Relaxed structures: MgCdZnO3

One point defect at a time was put into MgCdZnO3: O vacancy (next to 6 Mg); Mg vacancy; Cd-on-Mg antisite. The perfect cell has 48 atoms. Its lattice was held, and the atoms relaxed.

MgCdZnO3 (P-3m1), relaxed in PBE (Quantum ESPRESSO):
{"group": "P-3m1", "cell": {"a": 3.133, "c": 15.608}, "sites": [["Cd", "2d", "1/3", "2/3", 0.9057], ["Mg", "2d", "1/3", "2/3", 0.4224], ["O", "1a", 0, 0, 0], ["O", "1b", 0, 0, 0.5], ["O", "2d", "1/3", "2/3", 0.1907], ["O", "2d", "1/3", "2/3", 0.6529], ["Zn", "2c", 0, 0, 0.2671]]}

A neutral O vacancy (next to 6 Mg) in MgCdZnO3 (P-3m1), 48-atom cell, spin-polarized, relaxed in PBE (Quantum ESPRESSO):
{"group": "P-3m1", "cell": {"a": 6.265, "c": 15.608}, "sites": [["Cd", "2d", "1/3", "2/3", 0.9063], ["Cd", "6i", 0.1664, 0.3328, 0.0936], ["Mg", "2d", "1/3", "2/3", 0.4219], ["Mg", "6i", 0.1735, 0.347, 0.582], ["O", "1a", 0, 0, 0], ["O", "2d", "1/3", "2/3", 0.1942], ["O", "2d", "1/3", "2/3", 0.6533], ["O", "3e", 0, 0.5, 0], ["O", "3f", 0, 0.5, 0.5], ["O", "6i", 0.1643, 0.3287, 0.3513], ["O", "6i", 0.1663, 0.3327, 0.8071], ["Zn", "2c", 0, 0, 0.267], ["Zn", "6i", 0.0013, 0.5006, 0.264]]}

A neutral Cd-on-Mg antisite in MgCdZnO3 (P-3m1), 48-atom cell, relaxed in PBE (Quantum ESPRESSO):
{"group": "P3m1", "cell": {"a": 6.265, "c": 15.608}, "sites": [["Cd", "1a", 0, 0, 0.0944], ["Cd", "1a", 0, 0, 0.5775], ["Cd", "1c", "2/3", "1/3", 0.9079], ["Cd", "3d", 0.0002, 0.5001, 0.0943], ["Cd", "3d", 0.1663, 0.3325, 0.9067], ["Mg", "1c", "2/3", "1/3", 0.4191], ["Mg", "3d", 0.1676, 0.3352, 0.4201], ["Mg", "3d", 0.5001, 0.0002, 0.5774], ["O", "1a", 0, 0, 0.347], ["O", "1a", 0, 0, 0.8088], ["O", "1b", "1/3", "2/3", 0.0005], ["O", "1b", "1/3", "2/3", 0.499], ["O", "1c", "2/3", "1/3", 0.1898], ["O", "1c", "2/3", "1/3", 0.6535], ["O", "3d", 0.0017, 0.5008, 0.3445], ["O", "3d", 0.1663, 0.3325, 0.1901], ["O", "3d", 0.1754, 0.3508, 0.6577], ["O", "3d", 0.3325, 0.1662, 0.0007], ["O", "3d", 0.3493, 0.1747, 0.4954], ["O", "3d", 0.5013, 0.0025, 0.8122], ["Zn", "1b", "1/3", "2/3", 0.2656], ["Zn", "1b", "1/3", "2/3", 0.7366], ["Zn", "3d", 0.3331, 0.1666, 0.2659], ["Zn", "3d", 0.3359, 0.168, 0.7352]]}
